Relaxed structures: H3OF

In a sheet of H3OF, every F atom was replaced by Cl or Br. Each began in the structure of H3OF, and the atoms and the in-plane lattice relaxed within its symmetry.

A sheet of H3OF, relaxed in PBE (VASP):
10
Lattice="4.1397 0 0 0 6.7543 0 0 0 14.9993" pbc="T T F"
O 3.105 2.145 6.605
H 2.25 1.607 6.839
H 3.96 1.607 6.839
H 3.105 3.044 7.121
F 1.035 0.917 7.168
F 3.105 4.294 7.831
H 1.035 6.421 7.879
H 0.18 4.984 8.16
H 1.89 4.984 8.16
O 1.035 5.522 8.395

A sheet of H3OCl, relaxed in PBE (VASP):
10
Lattice="4.749 0 0 0 6.1565 0 0 0 15.0241" pbc="T T F"
Cl 1.187 0.464 6.149
H 2.721 1.586 6.223
H 4.402 1.586 6.223
O 3.562 2.183 6.277
H 3.562 2.676 7.186
H 1.187 5.754 7.838
O 1.187 5.261 8.747
H 0.347 4.664 8.801
H 2.028 4.664 8.801
Cl 3.562 3.543 8.875

A sheet of H3OBr, relaxed in PBE (VASP) (doubtful):
10
Lattice="4.9494 0 0 0 5.9557 0 0 0 15.1004" pbc="T T F"
Br 1.237 0.334 5.985
H 2.874 1.573 6.147
H 4.55 1.573 6.147
O 3.712 2.167 6.248
H 3.712 2.571 7.2
H 1.237 5.549 7.901
O 1.237 5.145 8.853
H 0.4 4.551 8.954
H 2.075 4.551 8.954
Br 3.712 3.312 9.116
